Relaxed structures: Hf2Zr2TiO10

In Hf2Zr2TiO10, every O atom was replaced by S or Se. Each began in the structure of Hf2Zr2TiO10, and the atoms and the lattice relaxed within its symmetry.

Hf2Zr2TiO10 (R3m), unstable to distortion according to a learned potential, relaxed in PBEsol (VASP):
{"group": "R3m", "cell": {"a": 3.546, "c": 42.919}, "sites": [["Hf", "3a", 0, 0, 0.8008], ["Hf", "3a", 0, 0, 0.9972], ["O", "3a", 0, 0, 0.0483], ["O", "3a", 0, 0, 0.1509], ["O", "3a", 0, 0, 0.253], ["O", "3a", 0, 0, 0.3473], ["O", "3a", 0, 0, 0.4505], ["O", "3a", 0, 0, 0.5533], ["O", "3a", 0, 0, 0.6471], ["O", "3a", 0, 0, 0.75], ["O", "3a", 0, 0, 0.8517], ["O", "3a", 0, 0, 0.9476], ["Ti", "3a", 0, 0, 0.6004], ["Zr", "3a", 0, 0, 0.2027], ["Zr", "3a", 0, 0, 0.3992]]}

Hf2Zr2TiS10 (R3m), unstable to distortion according to a learned potential, relaxed in PBEsol (VASP):
{"group": "R3m", "cell": {"a": 4.649, "c": 42.849}, "sites": [["Hf", "3a", 0, 0, 0.8008], ["Hf", "3a", 0, 0, 0.9971], ["S", "3a", 0, 0, 0.0561], ["S", "3a", 0, 0, 0.1426], ["S", "3a", 0, 0, 0.2623], ["S", "3a", 0, 0, 0.3398], ["S", "3a", 0, 0, 0.459], ["S", "3a", 0, 0, 0.5446], ["S", "3a", 0, 0, 0.6558], ["S", "3a", 0, 0, 0.7421], ["S", "3a", 0, 0, 0.8593], ["S", "3a", 0, 0, 0.9382], ["Ti", "3a", 0, 0, 0.6001], ["Zr", "3a", 0, 0, 0.2028], ["Zr", "3a", 0, 0, 0.3994]]}

Hf2Zr2TiSe10 (R3m), unstable to distortion according to a learned potential, relaxed in PBEsol (VASP):
{"group": "R3m", "cell": {"a": 4.923, "c": 44.333}, "sites": [["Hf", "3a", 0, 0, 0.8004], ["Hf", "3a", 0, 0, 0.9981], ["Se", "3a", 0, 0, 0.0581], ["Se", "3a", 0, 0, 0.1406], ["Se", "3a", 0, 0, 0.262], ["Se", "3a", 0, 0, 0.3394], ["Se", "3a", 0, 0, 0.4605], ["Se", "3a", 0, 0, 0.5432], ["Se", "3a", 0, 0, 0.6572], ["Se", "3a", 0, 0, 0.7407], ["Se", "3a", 0, 0, 0.8598], ["Se", "3a", 0, 0, 0.9385], ["Ti", "3a", 0, 0, 0.5999], ["Zr", "3a", 0, 0, 0.2019], ["Zr", "3a", 0, 0, 0.3998]]}
